Relaxed structures: PdIn

The crystal structure of PdIn was changed from CsCl type to P6/mmm or C2/m. The composition was held, and the atoms and the lattice relaxed within each structure's symmetry.

PdIn (Pm-3m), relaxed in SCAN+rVV10 (VASP):
{"group": "Pm-3m", "cell": {"a": 3.247}, "sites": [["In", "1b", 0.5, 0.5, 0.5], ["Pd", "1a", 0, 0, 0]]}

PdIn (Pm-3m), relaxed in HSEsol (our DFT code):
{"group": "Pm-3m", "cell": {"a": 3.235}, "sites": [["In", "1b", 0.5, 0.5, 0.5], ["Pd", "1a", 0, 0, 0]]}

PdIn (P6/mmm), relaxed in r2SCAN (our DFT code):
{"group": "P6/mmm", "cell": {"a": 5.609, "c": 4.471}, "sites": [["In", "1a", 0, 0, 0], ["In", "2d", "1/3", "2/3", 0.5], ["Pd", "3f", 0, 0.5, 0]]}

PdIn (P6/mmm), relaxed in PBEsol (our DFT code):
{"group": "P6/mmm", "cell": {"a": 5.566, "c": 4.454}, "sites": [["In", "1a", 0, 0, 0], ["In", "2d", "1/3", "2/3", 0.5], ["Pd", "3f", 0, 0.5, 0]]}

PdIn (P6/mmm), relaxed in SCAN+rVV10 (VASP):
{"group": "P6/mmm", "cell": {"a": 5.577, "c": 4.448}, "sites": [["In", "1a", 0, 0, 0], ["In", "2d", "1/3", "2/3", 0.5], ["Pd", "3f", 0, 0.5, 0]]}

PdIn (P6/mmm), relaxed in HSE06 (our DFT code):
{"group": "P6/mmm", "cell": {"a": 5.622, "c": 4.465}, "sites": [["In", "1a", 0, 0, 0], ["In", "2d", "1/3", "2/3", 0.5], ["Pd", "3f", 0, 0.5, 0]]}

PdIn (C2/m), relaxed in r2SCAN (our DFT code):
{"group": "C2/m", "cell": {"a": 13.151, "b": 4.425, "c": 7.586, "beta": 122.22}, "sites": [["In", "2d", 0, 0.5, 0.5], ["In", "4i", 0.1282, 0.5, 0.2439], ["In", "4i", 0.1499, 0, 0.849], ["Pd", "2a", 0, 0, 0], ["Pd", "4i", 0.1063, 0, 0.4465], ["Pd", "4i", 0.2409, 0.5, 0.7312]]}

PdIn (C2/m), relaxed in PBEsol (our DFT code):
{"group": "C2/m", "cell": {"a": 13.061, "b": 4.406, "c": 7.517, "beta": 122.24}, "sites": [["In", "2d", 0, 0.5, 0.5], ["In", "4i", 0.1278, 0.5, 0.2433], ["In", "4i", 0.1503, 0, 0.8497], ["Pd", "2a", 0, 0, 0], ["Pd", "4i", 0.1068, 0, 0.4473], ["Pd", "4i", 0.2412, 0.5, 0.7285]]}

PdIn (C2/m), relaxed in SCAN+rVV10 (VASP):
{"group": "C2/m", "cell": {"a": 13.03, "b": 4.409, "c": 7.541, "beta": 122.35}, "sites": [["In", "2d", 0, 0.5, 0.5], ["In", "4i", 0.1269, 0.5, 0.2425], ["In", "4i", 0.1515, 0, 0.8491], ["Pd", "2a", 0, 0, 0], ["Pd", "4i", 0.1064, 0, 0.4459], ["Pd", "4i", 0.2411, 0.5, 0.7311]]}

PdIn (C2/m), relaxed in HSEsol (our DFT code):
{"group": "C2/m", "cell": {"a": 13.003, "b": 4.379, "c": 7.496, "beta": 122.02}, "sites": [["In", "2d", 0, 0.5, 0.5], ["In", "4i", 0.1283, 0.5, 0.2437], ["In", "4i", 0.1498, 0, 0.8495], ["Pd", "2a", 0, 0, 0], ["Pd", "4i", 0.1058, 0, 0.4473], ["Pd", "4i", 0.2407, 0.5, 0.7294]]}

PdIn (C2/m), relaxed in HSE06 (our DFT code):
{"group": "C2/m", "cell": {"a": 13.149, "b": 4.425, "c": 7.585, "beta": 121.96}, "sites": [["In", "2d", 0, 0.5, 0.5], ["In", "4i", 0.1286, 0.5, 0.2437], ["In", "4i", 0.1494, 0, 0.8493], ["Pd", "2a", 0, 0, 0], ["Pd", "4i", 0.1058, 0, 0.4475], ["Pd", "4i", 0.2406, 0.5, 0.7306]]}
